Orthorhombic ZrAuGa from first principles

The starting structure is a calculated one from the Open Quantum Materials Database.

Method
The geometry is from r2SCAN (our DFT code, 500 eV cutoff) under symmetry constraints. Single-point runs followed with SOGGA (VASP). Values from PBEsol (our DFT code) and the machine-learned potential SevenNet-0 follow a separate relaxation.

Computing times, on virtual CPUs of a shared AMD EPYC server
Method | k-points | One run
r2SCAN (our DFT code) | 5×8×4 | 93 s on 1 CPU
r2SCAN (GPAW) | 5×8×4 | not given
PBEsol (our DFT code) | 5×8×4 | 60 s on 1 CPU
SOGGA (VASP) | 5×8×4 | not given
r2SCAN+D3(BJ) (our DFT code) | 5×8×4 | 66 s on 1 CPU
HSE06 (our DFT code) | 5×8×4 | 2.6 min on 8 CPUs
SevenNet-0 | n/a | under 1 s on 1 CPU
One run is the wall time to compute the 12-atom cell from scratch, at fixed geometry with those k-points, plus any analysis of its bands, orbitals and charges, which differs between methods.

SOGGA is a GGA for solids, which keeps the gradient expansion to second order. The density of states is a broadened average over interpolated bands, and can be 20% or more from the value at the Fermi level itself.

Structure
data_ZrAuGa
_symmetry_space_group_name_H-M 'Pnma'
_symmetry_Int_Tables_number 62
_cell_length_a 6.765
_cell_length_b 4.05
_cell_length_c 7.895
_cell_angle_alpha 90
_cell_angle_beta 90
_cell_angle_gamma 90
loop_
_atom_site_label
_atom_site_fract_x
_atom_site_fract_y
_atom_site_fract_z
Ga1 0.2502 0.25 0.1243
Zr1 0.0289 0.25 0.8189
Au1 0.148 0.25 0.4391

Stability
At 0 K, PBEsol finds no imaginary vibration at the zone centre.

Properties
Property | r2SCAN | PBEsol | SevenNet-0 | SOGGA
Formation energy (eV/atom) | −0.675 | −0.676 | −0.610 | n/a
Volume per atom (Å³) | 18.02 | 17.62 | 18.58 | n/a
Bulk modulus (GPa) | n/a | 148 | 128 | n/a
Density of states within 0.4 eV of E_F (states/eV per atom) | 0.35 | 0.39 | n/a | 0.41
Shear modulus (GPa) | n/a | 74 | 20 | n/a
Debye temperature from elasticity (K) | n/a | 326 | 177 | n/a
Highest phonon at Γ (cm⁻¹) | n/a | 239 | 213 | n/a

It has no band gap in r2SCAN, and the states at the Fermi level are mainly Zr d.